Monoclinic Co4RuMo3 from first principles

Co4RuMo3 was derived from W5Mo3 (R32; itself made from W by substitution) by replacing W by Co, then replacing 20% of the Co by Ru in an ordered pattern.

How was it computed?
Structure relaxed by r2SCAN in the program VASP. Relaxed separately: PBEsol (VASP) and the machine-learned potential SevenNet-0.

Computing times, on virtual CPUs of a shared Intel Xeon server
Method | k-points | One run
r2SCAN (VASP) | 8×8×8 | not given
r2SCAN (GPAW) | 8×8×8 | 20 min on 8 CPUs
PBEsol (VASP) | 8×8×8 | not given
SevenNet-0 | n/a | under 1 s on 1 CPU
One run is the wall time to compute the 8-atom cell from scratch, at fixed geometry with those k-points, plus any analysis of its bands, orbitals and charges, which differs between methods.

r2SCAN tends to overstate a metal's moments. The spins were started parallel, and another order may lie lower.

Where are the atoms?
The crystal is monoclinic (C2). Its primitive cell in JSON:
{"lattice_angstrom": [[3.3421, 1.9296, 2.7753], [-3.2849, 1.9131, 2.7204], [0.0143, -3.8014, 2.7204]], "species": ["Mo", "Mo", "Mo", "Ru", "Co", "Co", "Co", "Co"], "fractional": [[0.5, 0.7603, 0.2397], [0.7492, 0.2479, 0.5069], [0.2508, 0.4931, 0.7521], [0.0, 0.7529, 0.2471], [0.7635, 0.2495, 0.0032], [0.2365, 0.9968, 0.7505], [0.7499, 0.7579, 0.7584], [0.2501, 0.2416, 0.2421]]}

What is known of its stability?
At 0 K, SevenNet-0 finds no imaginary vibration in a supercell of 64 atoms. In r2SCAN it is unstable against its elements.

What does the calculation predict?
Formation energy (eV/atom): r2SCAN gives 0.212, PBEsol gives 0.098, SevenNet-0 gives 0.020
Spin moment per atom (μB): r2SCAN gives 0.68, PBEsol gives 0.11
Volume per atom (Å³): r2SCAN gives 12.98, PBEsol gives 12.52, SevenNet-0 gives 13.11
Bulk modulus (GPa): SevenNet-0 gives 251

It has no band gap in r2SCAN, and the states at the Fermi level are mainly Co d and Mo d.